Computed properties of Mg2LaSbO6 (R3)

Mg2LaSbO6 was derived from Mg2ScSbO6 (R3) by replacing Sc by La.

How was it computed?
We optimised the atoms and lattice with plane-wave r2SCAN in VASP, keeping the symmetry. For comparison we relaxed it with the hybrid HSE06 (VASP) and PBEsol (VASP).

Computing times, on virtual CPUs of a shared Intel Xeon server
Method | k-points | One run
r2SCAN (VASP) | 6×6×6 | 4.4 min on 1 CPU
PBEsol (VASP) | 6×6×6 | 2.5 min on 1 CPU
LAK (VASP) | 6×6×6 | 4.2 min on 2 CPUs
DD-PBE0 (VASP) | 3×3×3 | 4.2 min on 4 CPUs
HSE06 (VASP) | 3×3×3 | 3.1 min on 16 CPUs
One run is the wall time to compute the 10-atom cell from scratch, at fixed geometry with those k-points, plus any analysis of its bands, orbitals and charges, which differs between methods. One run of DD-PBE0 (VASP) leaves out the run for its permittivity. Semilocal runs correct the energies, forces and stresses of HSE06 (VASP) for a coarse k-mesh, and a single run's time leaves them out.

Spin-orbit coupling is left out of the properties listed below, though the crystal holds Sb. The HSE06 k-mesh is coarse, which can put its gap about 0.05 eV off.

Where are the atoms?
The crystal is trigonal (R3). Its primitive cell in JSON:
{"lattice_angstrom": [[2.697, 1.5571, 4.8059], [-2.697, 1.5571, 4.8059], [0.0, -3.1142, 4.8059]], "species": ["O", "O", "O", "O", "O", "O", "Mg", "Mg", "La", "Sb"], "fractional": [[0.5723, 0.9095, 0.2293], [0.9095, 0.2293, 0.5723], [0.2293, 0.5723, 0.9095], [0.3298, 0.1524, 0.6978], [0.1524, 0.6978, 0.3298], [0.6978, 0.3298, 0.1524], [0.9923, 0.9923, 0.9923], [0.5045, 0.5045, 0.5045], [0.7685, 0.7685, 0.7685], [0.2991, 0.2991, 0.2991]]}

What does the calculation predict?
Band gap (eV): r2SCAN gives 3.74, HSE06 gives 4.91, PBEsol gives 2.96
Formation energy (eV/atom): r2SCAN gives −2.757, HSE06 gives −2.575, PBEsol gives −2.572
Volume per atom (Å³): r2SCAN gives 12.11, HSE06 gives 12.15, PBEsol gives 12.12
Mean static permittivity: PBEsol gives 14.4
Bulk modulus (GPa): r2SCAN gives 129, PBEsol gives 121

In r2SCAN the gap is indirect; the valence edge is mainly O p; the conduction edge is mainly O p, Sb s and O s.

What is known of its stability?
At 0 K, PBEsol finds no imaginary vibration at the zone centre.